Relaxed structures: SrMgPt2Si2

One point defect at a time was put into SrMgPt2Si2: Si vacancy; Sr vacancy; Mg interstitial. The perfect cell has 54 atoms. Its lattice was held, and the atoms relaxed.

SrMgPt2Si2 (P-3m1), relaxed in r2SCAN:
{"group": "P-3m1", "cell": {"a": 4.236, "c": 7.421}, "sites": [["Mg", "1b", 0, 0, 0.5], ["Pt", "2d", "1/3", "2/3", 0.3178], ["Si", "2d", "1/3", "2/3", 0.6898], ["Sr", "1a", 0, 0, 0]]}

SrMgPt2Si2 (P-3m1), relaxed in PBEsol:
{"group": "P-3m1", "cell": {"a": 4.23, "c": 7.31}, "sites": [["Mg", "1b", 0, 0, 0.5], ["Pt", "2d", "1/3", "2/3", 0.3176], ["Si", "2d", "1/3", "2/3", 0.6909], ["Sr", "1a", 0, 0, 0]]}

A neutral Si vacancy in SrMgPt2Si2 (P-3m1), 54-atom cell, relaxed in r2SCAN:
{"group": "R3m", "cell": {"a": 12.709, "c": 22.262}, "sites": [["Mg", "9b", 0.105, 0.2099, 0.0595], ["Mg", "9b", 0.1083, 0.2166, 0.7209], ["Mg", "9b", 0.1107, 0.5554, 0.054], ["Pt", "3a", 0, 0, 0.3268], ["Pt", "3a", 0, 0, 0.6603], ["Pt", "3a", 0, 0, 0.9901], ["Pt", "9b", 0.213, 0.426, 0.7808], ["Pt", "9b", 0.2211, 0.1105, 0.4476], ["Pt", "9b", 0.2219, 0.4438, 0.4499], ["Pt", "18c", 0.001, 0.3336, 0.6624], ["Si", "3a", 0, 0, 0.4526], ["Si", "3a", 0, 0, 0.7866], ["Si", "9b", 0.2203, 0.1101, 0.995], ["Si", "9b", 0.2206, 0.4413, 0.9937], ["Si", "9b", 0.2219, 0.4438, 0.3241], ["Si", "18c", 0.0006, 0.331, 0.4519], ["Sr", "9b", 0.1097, 0.2195, 0.2213], ["Sr", "9b", 0.1101, 0.5551, 0.2226], ["Sr", "9b", 0.1104, 0.2207, 0.8901]]}

A neutral Si vacancy in SrMgPt2Si2 (P-3m1), 54-atom cell, relaxed in PBEsol:
{"group": "R3m", "cell": {"a": 12.691, "c": 21.93}, "sites": [["Mg", "9b", 0.1046, 0.2091, 0.0598], ["Mg", "9b", 0.1085, 0.217, 0.721], ["Mg", "9b", 0.1108, 0.5554, 0.0542], ["Pt", "3a", 0, 0, 0.327], ["Pt", "3a", 0, 0, 0.66], ["Pt", "3a", 0, 0, 0.9893], ["Pt", "9b", 0.2136, 0.4272, 0.781], ["Pt", "9b", 0.2213, 0.1106, 0.4479], ["Pt", "9b", 0.222, 0.444, 0.4498], ["Pt", "18c", 0.0011, 0.3338, 0.6625], ["Si", "3a", 0, 0, 0.4528], ["Si", "3a", 0, 0, 0.787], ["Si", "9b", 0.2206, 0.1103, 0.9942], ["Si", "9b", 0.2207, 0.4413, 0.9934], ["Si", "9b", 0.2219, 0.4438, 0.3238], ["Si", "18c", 0.0008, 0.3313, 0.4523], ["Sr", "9b", 0.1095, 0.2191, 0.2212], ["Sr", "9b", 0.1102, 0.5551, 0.2225], ["Sr", "9b", 0.1104, 0.2208, 0.89]]}

A neutral Sr vacancy in SrMgPt2Si2 (P-3m1), 54-atom cell, relaxed in r2SCAN:
{"group": "R-3m", "cell": {"a": 12.709, "c": 22.262}, "sites": [["Mg", "3b", 0, 0, 0.5], ["Mg", "6c", 0, 0, 0.166], ["Mg", "18g", 0, 0.3312, 0.5], ["Pt", "18h", 0.1103, 0.5552, 0.895], ["Pt", "18h", 0.1105, 0.5553, 0.5569], ["Pt", "18h", 0.1106, 0.5553, 0.2279], ["Si", "18h", 0.1099, 0.2197, 0.103], ["Si", "18h", 0.111, 0.2221, 0.4361], ["Si", "18h", 0.111, 0.2221, 0.7704], ["Sr", "6c", 0, 0, 0.3328], ["Sr", "18f", 0, 0.329, 0]]}

A neutral Sr vacancy in SrMgPt2Si2 (P-3m1), 54-atom cell, relaxed in PBEsol:
{"group": "R-3m", "cell": {"a": 12.691, "c": 21.93}, "sites": [["Mg", "3b", 0, 0, 0.5], ["Mg", "6c", 0, 0, 0.1659], ["Mg", "18g", 0, 0.3315, 0.5], ["Pt", "18h", 0.1105, 0.5553, 0.5574], ["Pt", "18h", 0.1105, 0.5553, 0.8949], ["Pt", "18h", 0.1106, 0.5553, 0.228], ["Si", "18h", 0.1099, 0.2198, 0.1026], ["Si", "18h", 0.111, 0.222, 0.7698], ["Si", "18h", 0.111, 0.2221, 0.4359], ["Sr", "6c", 0, 0, 0.3329], ["Sr", "18f", 0, 0.3297, 0]]}

A neutral Mg interstitial in SrMgPt2Si2 (P-3m1), 54-atom cell, relaxed in r2SCAN:
{"group": "R3m", "cell": {"a": 12.709, "c": 22.262}, "sites": [["Mg", "3a", 0, 0, 0.1253], ["Mg", "9b", 0.2195, 0.439, 0.9449], ["Mg", "9b", 0.2199, 0.1099, 0.9449], ["Mg", "9b", 0.2203, 0.4407, 0.2755], ["Pt", "3a", 0, 0, 0.0112], ["Pt", "3a", 0, 0, 0.3424], ["Pt", "3a", 0, 0, 0.6699], ["Pt", "9b", 0.108, 0.2159, 0.2125], ["Pt", "9b", 0.1099, 0.2199, 0.8833], ["Pt", "9b", 0.1109, 0.5555, 0.2165], ["Pt", "18c", 0.0006, 0.3339, 0.0037], ["Si", "3a", 0, 0, 0.2343], ["Si", "3a", 0, 0, 0.5474], ["Si", "3a", 0, 0, 0.8819], ["Si", "9b", 0.1097, 0.2194, 0.669], ["Si", "9b", 0.1108, 0.2216, 0.0116], ["Si", "9b", 0.1108, 0.5554, 0.0084], ["Si", "18c", 0.0001, 0.3336, 0.8807], ["Sr", "9b", 0.2017, 0.4033, 0.7754], ["Sr", "9b", 0.2212, 0.4424, 0.1115], ["Sr", "9b", 0.2222, 0.1111, 0.7767]]}

A neutral Mg interstitial in SrMgPt2Si2 (P-3m1), 54-atom cell, relaxed in PBEsol:
{"group": "R3m", "cell": {"a": 12.691, "c": 21.93}, "sites": [["Mg", "3a", 0, 0, 0.1236], ["Mg", "9b", 0.2196, 0.4391, 0.9451], ["Mg", "9b", 0.2205, 0.4411, 0.2755], ["Mg", "9b", 0.2206, 0.1103, 0.9447], ["Pt", "3a", 0, 0, 0.008], ["Pt", "3a", 0, 0, 0.3441], ["Pt", "3a", 0, 0, 0.6698], ["Pt", "9b", 0.1081, 0.2162, 0.2131], ["Pt", "9b", 0.1101, 0.2203, 0.8833], ["Pt", "9b", 0.1108, 0.5554, 0.2161], ["Pt", "18c", 0, 0.333, 0.3373], ["Si", "3a", 0, 0, 0.2346], ["Si", "3a", 0, 0, 0.5468], ["Si", "3a", 0, 0, 0.8816], ["Si", "9b", 0.1097, 0.2194, 0.6694], ["Si", "9b", 0.1108, 0.2216, 0.0122], ["Si", "9b", 0.1108, 0.5554, 0.008], ["Si", "18c", 0, 0.3337, 0.8805], ["Sr", "9b", 0.2016, 0.4032, 0.7758], ["Sr", "9b", 0.2212, 0.4423, 0.1114], ["Sr", "9b", 0.2221, 0.111, 0.7767]]}
